Crystal record: TaNb2N5 (Cmc21)

TaNb2N5 was derived from Ta3N5 (Cmcm) by replacing 66.7% of the Ta by Nb in an ordered pattern.

Structure relaxed by PBEsol in the program Quantum ESPRESSO. Also run on that structure: the hybrid PBE0@PBE (GPAW) and r2SCAN (VASP). Relaxed separately: the machine-learned potential MACE-MPA-0.

Computing times, on virtual CPUs of a shared server
Method | k-points | One run
PBEsol (Quantum ESPRESSO) | 7×7×3 | 4.2 min on 8 CPUs
r2SCAN (VASP) | 7×7×3 | not given
PBE0@PBE (GPAW) | 4×4×1 | not given
MACE-MPA-0 | n/a | under 1 s on 1 CPU
One run is the wall time to compute the 16-atom cell from scratch, at fixed geometry with those k-points, plus any analysis of its bands, orbitals and charges, which differs between methods.

The PBE0@PBE k-mesh misses a band edge, which was reached by a step of 0.15 eV along the PBEsol bands.

The crystal is orthorhombic, Cmc21 (No. 36), with a = 3.873 Å, b = 10.222 Å, c = 10.226 Å. Its sites are N 4a (0, 0.0477, 0.1205), 4a (0, 0.3076, 0.4275), 4a (0, 0.3102, 0.0734), 4a (0, 0.2342, 0.7489), 4a (0, 0.0465, 0.3796); Nb 4a (0, 0.2016, 0.2496), 4a (0, 0.1319, 0.9413); Ta 4a (0, 0.1337, 0.5593). Ta has 6 N at 1.96 to 2.23 Å; Nb has 6 N at 1.93 to 2.27 Å.

Property | Method and value
Band gap (eV) | PBEsol gives 0.85, PBE0@PBE gives 2.75, r2SCAN gives 1.22
Formation energy (eV/atom) | PBEsol gives −1.067, MACE-MPA-0 gives −0.916
Volume per atom (Å³) | PBEsol gives 12.65, MACE-MPA-0 gives 13.11
Bulk modulus (GPa) | MACE-MPA-0 gives 198

In PBEsol the gap is indirect; the valence edge is mainly N p; the conduction edge is mainly Nb d and Ta d.

At 0 K, MACE-MPA-0 finds no imaginary vibration in a supercell of 64 atoms.